Relaxed structures: MnCo3Ga2

In MnCo3Ga2, a fraction x of the Mn atoms was replaced by V. Every composition used one cell of 12 atoms with 2 of these sites, and the atoms and the lattice relaxed.

MnCo3Ga2 (P2/m), spin-polarized, relaxed in r2SCAN:
{"group": "P2/m", "cell": {"a": 4.015, "b": 2.904, "c": 6.343, "beta": 108.44}, "sites": [["Co", "1e", 0.5, 0.5, 0], ["Co", "2n", 0.1703, 0.5, 0.3405], ["Ga", "2m", 0.3386, 0, 0.6773], ["Mn", "1a", 0, 0, 0]]}

MnCo3Ga2 (P2/m), spin-polarized, relaxed in PBEsol:
{"group": "P2/m", "cell": {"a": 3.965, "b": 2.886, "c": 6.26, "beta": 108.46}, "sites": [["Co", "1e", 0.5, 0.5, 0], ["Co", "2n", 0.1667, 0.5, 0.3334], ["Ga", "2m", 0.3378, 0, 0.6756], ["Mn", "1a", 0, 0, 0]]}

MnCo3Ga2 (started in P2/m), spin-polarized, relaxed in r2SCAN+rVV10:
{"group": "Cmmm", "cell": {"a": 4.001, "b": 11.996, "c": 2.891}, "sites": [["Co", "2c", 0, 0.5, 0.5], ["Co", "4j", 0, 0.1699, 0.5], ["Ga", "4i", 0, 0.3384, 0], ["Mn", "2a", 0, 0, 0]]}

MnVCo6Ga4 (C2/m), spin-polarized, relaxed in r2SCAN+rVV10 (doubtful):
{"group": "C2/m", "cell": {"a": 8.063, "b": 5.722, "c": 6.358, "beta": 108.82}, "sites": [["Co", "4e", 0.25, 0.25, 0], ["Co", "8j", 0.0831, 0.2451, 0.3307], ["Ga", "4i", 0.1649, 0.5, 0.6724], ["Ga", "4i", 0.1707, 0, 0.6718], ["Mn", "2b", 0, 0.5, 0], ["V", "2a", 0, 0, 0]]}

VCo3Ga2 (Cmmm), spin-polarized, relaxed in r2SCAN:
{"group": "Cmmm", "cell": {"a": 4.071, "b": 12.032, "c": 2.873}, "sites": [["Co", "2c", 0, 0.5, 0.5], ["Co", "4j", 0, 0.1618, 0.5], ["Ga", "4i", 0, 0.335, 0], ["V", "2a", 0, 0, 0]]}

VCo3Ga2 (started in Cmmm), spin-polarized, relaxed in PBEsol:
{"group": "P2/m", "cell": {"a": 4.041, "b": 2.855, "c": 6.319, "beta": 108.63}, "sites": [["Co", "1e", 0.5, 0.5, 0], ["Co", "2n", 0.1624, 0.5, 0.3248], ["Ga", "2m", 0.3356, 0, 0.6712], ["V", "1a", 0, 0, 0]]}

VCo3Ga2 (Cmmm), spin-polarized, relaxed in r2SCAN+rVV10:
{"group": "Cmmm", "cell": {"a": 4.06, "b": 11.999, "c": 2.862}, "sites": [["Co", "2c", 0, 0.5, 0.5], ["Co", "4j", 0, 0.162, 0.5], ["Ga", "4i", 0, 0.3349, 0], ["V", "2a", 0, 0, 0]]}
